Crystal record: CsIn2FeF10 (Pmma)

The starting structure is that of RbIn3F10 (Pmma), with the In on one of its sites replaced by Fe, and Rb replaced by Cs.

VASP relaxed the atoms and the lattice in PBE+U, with PBE PAW potentials (F, Fe_pv, In_d, Cs_sv), a 520 eV cutoff, Gaussian smearing of 0.05 eV, U = 5.3 eV on Fe d and 3×3×3 k-points along the computed cell's own vectors. r2SCAN was run once at that geometry, with no U, from the same starting spins. The spins are collinear and spin–orbit coupling is left out, so no moment has an orbital part. An atom's moment is the part within a sphere round it, so the atoms' moments needn't add up to the cell's. In a test, such moments on V to Ni lay typically 0.2 to 0.4 μB from measured ordered moments. In a test, a search of spin orders like the one below ended with antiparallel spins for three in four known antiferromagnets, and with parallel ones for seven in eight ferromagnets.

Computing times, on virtual CPUs of a shared Intel Xeon server
Method | k-points | Work | Runs | Total CPU time
PBE+U (VASP) | 3×3×3 | 1 cell of 28 atoms, relaxed | 5 | 2.3 h
r2SCAN (VASP) | 3×3×3 | 1 cell of 28 atoms, fixed geometry | 1 | 80 min
A total includes any relaxation, mostly from another method's geometry, and further runs for band edges, spin states, other properties or references, whose cells and meshes can differ.

The PBE+U formation energy is against the pure elements, each relaxed by the same method but with no U on Fe. It includes the fitted corrections of Wang et al. (2021) that the Materials Project uses: −0.462 eV for each F and −2.256 eV for each Fe. In a test on known compounds, such values lay typically 0.05 eV per atom from measured enthalpies, and over 0.18 in one case of ten. It doesn't show whether the crystal is stable against other compounds.

The crystal is orthorhombic (Pmma). Its 28-atom cell in JSON:
{"lattice_angstrom": [[8.1862, 0.0, 0.0], [0.0, 7.7543, 0.0], [0.0, 0.0, 6.911]], "species": ["F", "F", "F", "F", "F", "F", "F", "F", "F", "F", "F", "F", "F", "F", "F", "F", "F", "F", "F", "F", "Fe", "Fe", "In", "In", "In", "In", "Cs", "Cs"], "fractional": [[0.0229, 0.1862, 0.1895], [0.4771, 0.8138, 0.1895], [0.9771, 0.1862, 0.8105], [0.5229, 0.8138, 0.8105], [0.4771, 0.1862, 0.1895], [0.0229, 0.8138, 0.1895], [0.5229, 0.1862, 0.8105], [0.9771, 0.8138, 0.8105], [0.0, 0.0, 0.5], [0.5, 0.0, 0.5], [0.75, 0.0, 0.031], [0.25, 0.0, 0.969], [0.9673, 0.5, 0.6755], [0.5327, 0.5, 0.6755], [0.0327, 0.5, 0.3245], [0.4673, 0.5, 0.3245], [0.75, 0.7186, 0.4397], [0.75, 0.2814, 0.4397], [0.25, 0.7186, 0.5603], [0.25, 0.2814, 0.5603], [0.5, 0.0, 0.0], [0.0, 0.0, 0.0], [0.5, 0.2682, 0.5], [0.0, 0.7318, 0.5], [0.0, 0.2682, 0.5], [0.5, 0.7318, 0.5], [0.75, 0.5, 0.0244], [0.25, 0.5, 0.9756]]}

Spin moments in μB, in the same order of atoms:
PBE+U: −0.08 0.08 −0.08 0.08 0.08 −0.08 0.08 −0.08 0.00 0.00 0.00 0.00 0.00 0.00 0.00 0.00 0.00 0.00 0.00 0.00 4.43 −4.43 0.01 −0.01 −0.01 0.01 0.00 0.00
r2SCAN: −0.10 0.10 −0.10 0.10 0.10 −0.10 0.10 −0.10 0.00 0.00 0.00 0.00 0.00 0.00 0.00 0.00 0.00 0.00 0.00 0.00 4.29 −4.29 0.01 −0.01 −0.01 0.01 0.00 0.00

Property | Method and value
Net spin moment of the 28-atom cell | PBE+U gives 0.00 μB, r2SCAN gives 0.00 μB
Formation energy | PBE+U gives −2.840 eV/atom
Volume | PBE+U gives 15.67 Å³ per atom

In PBE+U the state given has antiparallel spins that cancel, and a gap at the computed k-points. Its spins started with sizes of 5 μB on Fe. The crystal was first relaxed from a start with parallel spins, and one other pattern of signs was then tried at that geometry. That lay 35 meV per atom of Fe below the first state, so it was relaxed in its turn and is the one given. The first had parallel spins, with a net moment of 10.00 μB for this cell. An order that wasn't tried may lie lower. The relaxation kept the symmetry of the atoms and their starting spins. Any distortions of under 0.02 Å were then averaged out.